Relaxed structures: Hf4ZrC4N

In Hf4ZrC4N, one Zr atom in 4 was replaced by Ti or Sn. All runs used one cell of 40 atoms, in which the atoms and the lattice relaxed.

Hf4ZrC4N (R3m), relaxed in r2SCAN:
{"group": "R3m", "cell": {"a": 3.279, "c": 40.078}, "sites": [["C", "3a", 0, 0, 0.1001], ["C", "3a", 0, 0, 0.2987], ["C", "3a", 0, 0, 0.5007], ["C", "3a", 0, 0, 0.6995], ["Hf", "3a", 0, 0, 0.0006], ["Hf", "3a", 0, 0, 0.4], ["Hf", "3a", 0, 0, 0.6011], ["Hf", "3a", 0, 0, 0.7992], ["N", "3a", 0, 0, 0.9008], ["Zr", "3a", 0, 0, 0.1991]]}

Hf4ZrC4N (R3m), relaxed in PBEsol:
{"group": "R3m", "cell": {"a": 3.256, "c": 39.779}, "sites": [["C", "3a", 0, 0, 0.1], ["C", "3a", 0, 0, 0.2989], ["C", "3a", 0, 0, 0.5006], ["C", "3a", 0, 0, 0.6996], ["Hf", "3a", 0, 0, 0.0004], ["Hf", "3a", 0, 0, 0.3999], ["Hf", "3a", 0, 0, 0.6009], ["Hf", "3a", 0, 0, 0.7994], ["N", "3a", 0, 0, 0.9007], ["Zr", "3a", 0, 0, 0.1994]]}

Hf4ZrC4N (R3m), relaxed in HSE06:
{"group": "R3m", "cell": {"a": 3.276, "c": 40.029}, "sites": [["C", "3a", 0, 0, 0.1002], ["C", "3a", 0, 0, 0.2986], ["C", "3a", 0, 0, 0.501], ["C", "3a", 0, 0, 0.6995], ["Hf", "3a", 0, 0, 0.0007], ["Hf", "3a", 0, 0, 0.4], ["Hf", "3a", 0, 0, 0.601], ["Hf", "3a", 0, 0, 0.7993], ["N", "3a", 0, 0, 0.9006], ["Zr", "3a", 0, 0, 0.1991]]}

Ti substituting for Zr in Hf4ZrC4N (R3m), 1 in 4, relaxed in r2SCAN:
{"group": "R3m", "cell": {"a": 6.536, "c": 39.958}, "sites": [["C", "3a", 0, 0, 0.3004], ["C", "3a", 0, 0, 0.4991], ["C", "3a", 0, 0, 0.7015], ["C", "3a", 0, 0, 0.8998], ["C", "9b", 0, 0.5, 0.3005], ["C", "9b", 0.0009, 0.5005, 0.8996], ["C", "9b", 0.0091, 0.5046, 0.4984], ["C", "9b", 0.1669, 0.3338, 0.0349], ["Hf", "3a", 0, 0, 0.2002], ["Hf", "3a", 0, 0, 0.3989], ["Hf", "3a", 0, 0, 0.5998], ["Hf", "3a", 0, 0, 0.9997], ["Hf", "9b", 0, 0.5, 0.5999], ["Hf", "9b", 0.0023, 0.5011, 0.3996], ["Hf", "9b", 0.1668, 0.3335, 0.3328], ["Hf", "9b", 0.1671, 0.3342, 0.5336], ["N", "3a", 0, 0, 0.0994], ["N", "9b", 0.1683, 0.3366, 0.433], ["Ti", "3a", 0, 0, 0.803], ["Zr", "9b", 0.1674, 0.3348, 0.1337]]}

Ti substituting for Zr in Hf4ZrC4N (R3m), 1 in 4, relaxed in PBEsol:
{"group": "R3m", "cell": {"a": 6.49, "c": 39.659}, "sites": [["C", "3a", 0, 0, 0.1002], ["C", "3a", 0, 0, 0.2987], ["C", "3a", 0, 0, 0.5008], ["C", "3a", 0, 0, 0.6997], ["C", "9b", 0, 0.5, 0.6996], ["C", "9b", 0.0005, 0.5003, 0.2986], ["C", "9b", 0.1671, 0.3342, 0.4338], ["C", "9b", 0.1712, 0.3423, 0.8348], ["Hf", "3a", 0, 0, 0.0002], ["Hf", "3a", 0, 0, 0.4002], ["Hf", "3a", 0, 0, 0.6008], ["Hf", "3a", 0, 0, 0.8001], ["Hf", "9b", 0, 0.5, 0.4001], ["Hf", "9b", 0.0002, 0.5001, 0.0003], ["Hf", "9b", 0.0008, 0.5004, 0.7999], ["Hf", "9b", 0.1677, 0.3354, 0.9335], ["N", "3a", 0, 0, 0.9005], ["N", "9b", 0.0044, 0.5022, 0.9001], ["Ti", "3a", 0, 0, 0.1975], ["Zr", "9b", 0.0013, 0.5006, 0.1998]]}

Ti substituting for Zr in Hf4ZrC4N (R3m), 1 in 4, relaxed in HSE06:
{"group": "R3m", "cell": {"a": 6.53, "c": 39.909}, "sites": [["C", "3a", 0, 0, 0.3005], ["C", "3a", 0, 0, 0.4988], ["C", "3a", 0, 0, 0.7016], ["C", "3a", 0, 0, 0.8997], ["C", "9b", 0.0001, 0.5, 0.3005], ["C", "9b", 0.001, 0.5005, 0.8994], ["C", "9b", 0.01, 0.505, 0.4981], ["C", "9b", 0.1669, 0.3338, 0.035], ["Hf", "3a", 0, 0, 0.2002], ["Hf", "3a", 0, 0, 0.3989], ["Hf", "3a", 0, 0, 0.5998], ["Hf", "3a", 0, 0, 0.9996], ["Hf", "9b", 0, 0.5, 0.5998], ["Hf", "9b", 0.0022, 0.5011, 0.3997], ["Hf", "9b", 0.1668, 0.3335, 0.3328], ["Hf", "9b", 0.167, 0.3341, 0.5336], ["N", "3a", 0, 0, 0.0996], ["N", "9b", 0.1683, 0.3365, 0.4333], ["Ti", "3a", 0, 0, 0.8032], ["Zr", "9b", 0.1676, 0.3351, 0.1338]]}

Sn substituting for Zr in Hf4ZrC4N (R3m), 1 in 4, relaxed in r2SCAN:
{"group": "R3m", "cell": {"a": 6.56, "c": 40.159}, "sites": [["C", "3a", 0, 0, 0.1003], ["C", "3a", 0, 0, 0.299], ["C", "3a", 0, 0, 0.5008], ["C", "3a", 0, 0, 0.6997], ["C", "9b", 0, 0.5, 0.6997], ["C", "9b", 0.0003, 0.5002, 0.2989], ["C", "9b", 0.0038, 0.5019, 0.5008], ["C", "9b", 0.167, 0.3339, 0.4336], ["Hf", "3a", 0, 0, 0.0006], ["Hf", "3a", 0, 0, 0.3995], ["Hf", "3a", 0, 0, 0.6019], ["Hf", "3a", 0, 0, 0.7986], ["Hf", "9b", 0.0002, 0.5001, 0.0007], ["Hf", "9b", 0.1669, 0.3339, 0.733], ["Hf", "9b", 0.1669, 0.3339, 0.9347], ["Hf", "9b", 0.1678, 0.3356, 0.1321], ["N", "3a", 0, 0, 0.9007], ["N", "9b", 0.0002, 0.5001, 0.9013], ["Sn", "3a", 0, 0, 0.1964], ["Zr", "9b", 0.167, 0.334, 0.5327]]}

Sn substituting for Zr in Hf4ZrC4N (R3m), 1 in 4, relaxed in PBEsol:
{"group": "R3m", "cell": {"a": 6.516, "c": 39.879}, "sites": [["C", "3a", 0, 0, 0.1002], ["C", "3a", 0, 0, 0.2992], ["C", "3a", 0, 0, 0.5006], ["C", "3a", 0, 0, 0.6998], ["C", "9b", 0.0001, 0.5, 0.6997], ["C", "9b", 0.0002, 0.5001, 0.2991], ["C", "9b", 0.0048, 0.5024, 0.5006], ["C", "9b", 0.1669, 0.3337, 0.4335], ["Hf", "3a", 0, 0, 0.0005], ["Hf", "3a", 0, 0, 0.3995], ["Hf", "3a", 0, 0, 0.6017], ["Hf", "3a", 0, 0, 0.7988], ["Hf", "9b", 0.0002, 0.5001, 0.0005], ["Hf", "9b", 0.1668, 0.3337, 0.9345], ["Hf", "9b", 0.1669, 0.3338, 0.733], ["Hf", "9b", 0.1678, 0.3357, 0.1323], ["N", "3a", 0, 0, 0.9007], ["N", "9b", 0.1672, 0.3344, 0.2346], ["Sn", "3a", 0, 0, 0.1963], ["Zr", "9b", 0.1668, 0.3337, 0.533]]}

Sn substituting for Zr in Hf4ZrC4N (R3m), 1 in 4, relaxed in HSE06:
{"group": "R3m", "cell": {"a": 6.554, "c": 40.107}, "sites": [["C", "3a", 0, 0, 0.1004], ["C", "3a", 0, 0, 0.2988], ["C", "3a", 0, 0, 0.5011], ["C", "3a", 0, 0, 0.6997], ["C", "9b", 0, 0.5, 0.6997], ["C", "9b", 0.0002, 0.5001, 0.2987], ["C", "9b", 0.004, 0.502, 0.5011], ["C", "9b", 0.1669, 0.3339, 0.4337], ["Hf", "3a", 0, 0, 0.0006], ["Hf", "3a", 0, 0, 0.3995], ["Hf", "3a", 0, 0, 0.6018], ["Hf", "3a", 0, 0, 0.7987], ["Hf", "9b", 0.0002, 0.5001, 0.0007], ["Hf", "9b", 0.1669, 0.3339, 0.7331], ["Hf", "9b", 0.167, 0.334, 0.9346], ["Hf", "9b", 0.1678, 0.3355, 0.1322], ["N", "3a", 0, 0, 0.9005], ["N", "9b", 0.1667, 0.3334, 0.2344], ["Sn", "3a", 0, 0, 0.1963], ["Zr", "9b", 0.1669, 0.3339, 0.5327]]}
